Relaxed structures: SrTiO3

In SrTiO3, one Ti atom in 8 was replaced by Li, Ca or Cu. All runs used one cell of 40 atoms, in which the atoms and the lattice relaxed.

Li substituting for Ti in SrTiO3 (I4/mcm), 1 in 8, spin-polarized, relaxed in r2SCAN (our DFT code):
{"group": "I4/m", "cell": {"a": 7.823, "c": 15.739}, "sites": [["Li", "2a", 0, 0, 0], ["O", "4e", 0, 0, 0.1334], ["O", "4e", 0, 0, 0.3778], ["O", "8g", 0, 0.5, 0.1259], ["O", "8h", 0.0038, 0.7413, 0], ["O", "8h", 0.0041, 0.7502, 0.5], ["O", "16i", 0.0137, 0.2513, 0.2526], ["Sr", "16i", 0.2428, 0.2433, 0.1225], ["Ti", "2b", 0, 0, 0.5], ["Ti", "4c", 0, 0.5, 0], ["Ti", "4d", 0, 0.5, 0.25], ["Ti", "4e", 0, 0, 0.2502]]}

Li substituting for Ti in SrTiO3 (I4/mcm), 1 in 8, spin-polarized, relaxed in PBEsol (our DFT code) (doubtful):
{"group": "I4/m", "cell": {"a": 7.786, "c": 15.663}, "sites": [["Li", "2a", 0, 0, 0], ["O", "4e", 0, 0, 0.1328], ["O", "4e", 0, 0, 0.3775], ["O", "8g", 0, 0.5, 0.1259], ["O", "8h", 0.0061, 0.7417, 0], ["O", "8h", 0.0065, 0.7504, 0.5], ["O", "16i", 0.0182, 0.2512, 0.2527], ["Sr", "16i", 0.2424, 0.2428, 0.1217], ["Ti", "2b", 0, 0, 0.5], ["Ti", "4c", 0, 0.5, 0], ["Ti", "4d", 0, 0.5, 0.25], ["Ti", "4e", 0, 0, 0.2499]]}

Li substituting for Ti in SrTiO3 (I4/mcm), 1 in 8, spin-polarized, relaxed in r2SCAN+rVV10 (our DFT code):
{"group": "I4/m", "cell": {"a": 7.799, "c": 15.688}, "sites": [["Li", "2a", 0, 0, 0], ["O", "4e", 0, 0, 0.1326], ["O", "4e", 0, 0, 0.3775], ["O", "8g", 0, 0.5, 0.1258], ["O", "8h", 0.0037, 0.742, 0], ["O", "8h", 0.004, 0.7502, 0.5], ["O", "16i", 0.0144, 0.2512, 0.2524], ["Sr", "16i", 0.2431, 0.2434, 0.1225], ["Ti", "2b", 0, 0, 0.5], ["Ti", "4c", 0, 0.5, 0], ["Ti", "4d", 0, 0.5, 0.25], ["Ti", "4e", 0, 0, 0.25]]}

Li substituting for Ti in SrTiO3 (I4/mcm), 1 in 8, spin-polarized, relaxed in PBE0 (our DFT code):
{"group": "I4/m", "cell": {"a": 7.803, "c": 15.634}, "sites": [["Li", "2a", 0, 0, 0], ["O", "4e", 0, 0, 0.1303], ["O", "4e", 0, 0, 0.3762], ["O", "8g", 0, 0.5, 0.125], ["O", "8h", 0.0035, 0.7499, 0.5], ["O", "8h", 0.0036, 0.7409, 0], ["O", "16i", 0.0111, 0.2515, 0.2501], ["Sr", "16i", 0.2468, 0.2469, 0.1243], ["Ti", "2b", 0, 0, 0.5], ["Ti", "4c", 0, 0.5, 0], ["Ti", "4d", 0, 0.5, 0.25], ["Ti", "4e", 0, 0, 0.2492]]}

Li substituting for Ti in SrTiO3 (I4/mcm), 1 in 8, spin-polarized, relaxed in HSE06 (our DFT code):
{"group": "I4/m", "cell": {"a": 7.809, "c": 15.666}, "sites": [["Li", "2a", 0, 0, 0], ["O", "4e", 0, 0, 0.1329], ["O", "4e", 0, 0, 0.3775], ["O", "8g", 0, 0.5, 0.1258], ["O", "8h", 0.0035, 0.7501, 0.5], ["O", "8h", 0.0036, 0.7402, 0], ["O", "16i", 0.0137, 0.2513, 0.2519], ["Sr", "16i", 0.244, 0.2444, 0.1233], ["Ti", "2b", 0, 0, 0.5], ["Ti", "4c", 0, 0.5, 0], ["Ti", "4d", 0, 0.5, 0.25], ["Ti", "4e", 0, 0, 0.2502]]}

Ca substituting for Ti in SrTiO3 (I4/mcm), 1 in 8, spin-polarized, relaxed in r2SCAN (our DFT code):
{"group": "I4/m", "cell": {"a": 7.888, "c": 15.958}, "sites": [["Ca", "2a", 0, 0, 0], ["O", "4e", 0, 0, 0.138], ["O", "4e", 0, 0, 0.3786], ["O", "8g", 0, 0.5, 0.1265], ["O", "8h", 0.0381, 0.7524, 0.5], ["O", "8h", 0.0486, 0.7294, 0], ["O", "16i", 0.01, 0.2513, 0.2546], ["Sr", "16i", 0.2489, 0.25, 0.3724], ["Ti", "2b", 0, 0, 0.5], ["Ti", "4c", 0, 0.5, 0], ["Ti", "4d", 0, 0.5, 0.25], ["Ti", "4e", 0, 0, 0.2514]]}

Ca substituting for Ti in SrTiO3 (I4/mcm), 1 in 8, spin-polarized, relaxed in PBEsol (our DFT code) (doubtful):
{"group": "I4/m", "cell": {"a": 7.845, "c": 15.877}, "sites": [["Ca", "2a", 0, 0, 0], ["O", "4e", 0, 0, 0.1376], ["O", "4e", 0, 0, 0.3783], ["O", "8g", 0, 0.5, 0.1264], ["O", "8h", 0.0437, 0.7523, 0.5], ["O", "8h", 0.0531, 0.7299, 0], ["O", "16i", 0.0141, 0.2513, 0.2549], ["Sr", "16i", 0.2487, 0.2493, 0.3735], ["Ti", "2b", 0, 0, 0.5], ["Ti", "4c", 0, 0.5, 0], ["Ti", "4d", 0, 0.5, 0.25], ["Ti", "4e", 0, 0, 0.2516]]}

Ca substituting for Ti in SrTiO3 (I4/mcm), 1 in 8, spin-polarized, relaxed in r2SCAN+rVV10 (our DFT code):
{"group": "I4/m", "cell": {"a": 7.861, "c": 15.913}, "sites": [["Ca", "2a", 0, 0, 0], ["O", "4e", 0, 0, 0.1378], ["O", "4e", 0, 0, 0.3784], ["O", "8g", 0, 0.5, 0.1264], ["O", "8h", 0.0395, 0.7523, 0.5], ["O", "8h", 0.0499, 0.7298, 0], ["O", "16i", 0.0113, 0.2513, 0.2546], ["Sr", "16i", 0.2494, 0.2499, 0.3725], ["Ti", "2b", 0, 0, 0.5], ["Ti", "4c", 0, 0.5, 0], ["Ti", "4d", 0, 0.5, 0.25], ["Ti", "4e", 0, 0, 0.2516]]}

Ca substituting for Ti in SrTiO3 (I4/mcm), 1 in 8, spin-polarized, relaxed in HSE06 (our DFT code):
{"group": "I4/m", "cell": {"a": 7.847, "c": 15.99}, "sites": [["Ca", "2a", 0, 0, 0], ["O", "4e", 0, 0, 0.1381], ["O", "4e", 0, 0, 0.3797], ["O", "8g", 0, 0.5, 0.126], ["O", "8h", 0.0416, 0.7528, 0.5], ["O", "8h", 0.0634, 0.7269, 0], ["O", "16i", 0.0088, 0.2513, 0.2542], ["Sr", "16i", 0.2475, 0.2506, 0.3684], ["Ti", "2b", 0, 0, 0.5], ["Ti", "4c", 0, 0.5, 0], ["Ti", "4d", 0, 0.5, 0.25], ["Ti", "4e", 0, 0, 0.2504]]}

Cu substituting for Ti in SrTiO3 (I4/mcm), 1 in 8, relaxed in r2SCAN (our DFT code):
{"group": "I4/m", "cell": {"a": 7.8, "c": 15.572}, "sites": [["Cu", "2a", 0, 0, 0], ["O", "4e", 0, 0, 0.1211], ["O", "4e", 0, 0, 0.3738], ["O", "8g", 0, 0.5, 0.1253], ["O", "8h", 0.0064, 0.7511, 0.5], ["O", "8h", 0.0066, 0.7469, 0], ["O", "16i", 0.0127, 0.2495, 0.249], ["Sr", "16i", 0.2456, 0.7541, 0.1234], ["Ti", "2b", 0, 0, 0.5], ["Ti", "4c", 0, 0.5, 0], ["Ti", "4d", 0, 0.5, 0.25], ["Ti", "4e", 0, 0, 0.2518]]}

Cu substituting for Ti in SrTiO3 (I4/mcm), 1 in 8, relaxed in PBEsol (our DFT code):
{"group": "I4/m", "cell": {"a": 7.759, "c": 15.53}, "sites": [["Cu", "2a", 0, 0, 0], ["O", "4e", 0, 0, 0.1222], ["O", "4e", 0, 0, 0.3739], ["O", "8g", 0, 0.5, 0.1253], ["O", "8h", 0.015, 0.751, 0.5], ["O", "8h", 0.0162, 0.7471, 0], ["O", "16i", 0.0237, 0.2497, 0.2494], ["Sr", "16i", 0.2465, 0.7534, 0.1235], ["Ti", "2b", 0, 0, 0.5], ["Ti", "4c", 0, 0.5, 0], ["Ti", "4d", 0, 0.5, 0.25], ["Ti", "4e", 0, 0, 0.2509]]}

Cu substituting for Ti in SrTiO3 (I4/mcm), 1 in 8, relaxed in vdW-DF3-opt2 (Quantum ESPRESSO):
{"group": "I4/m", "cell": {"a": 7.8, "c": 15.618}, "sites": [["Cu", "2a", 0, 0, 0], ["O", "4e", 0, 0, 0.1223], ["O", "4e", 0, 0, 0.374], ["O", "8g", 0, 0.5, 0.1253], ["O", "8h", 0.0156, 0.751, 0.5], ["O", "8h", 0.0168, 0.7467, 0], ["O", "16i", 0.0237, 0.2497, 0.2495], ["Sr", "16i", 0.2465, 0.7534, 0.1235], ["Ti", "2b", 0, 0, 0.5], ["Ti", "4c", 0, 0.5, 0], ["Ti", "4d", 0, 0.5, 0.25], ["Ti", "4e", 0, 0, 0.2512]]}

Cu substituting for Ti in SrTiO3 (I4/mcm), 1 in 8, relaxed in r2SCAN+rVV10 (our DFT code):
{"group": "I4/m", "cell": {"a": 7.777, "c": 15.533}, "sites": [["Cu", "2a", 0, 0, 0], ["O", "4e", 0, 0, 0.1212], ["O", "4e", 0, 0, 0.3739], ["O", "8g", 0, 0.5, 0.1253], ["O", "8h", 0.0079, 0.751, 0.5], ["O", "8h", 0.0083, 0.7476, 0], ["O", "16i", 0.0143, 0.2495, 0.2491], ["Sr", "16i", 0.246, 0.7537, 0.1234], ["Ti", "2b", 0, 0, 0.5], ["Ti", "4c", 0, 0.5, 0], ["Ti", "4d", 0, 0.5, 0.25], ["Ti", "4e", 0, 0, 0.2515]]}
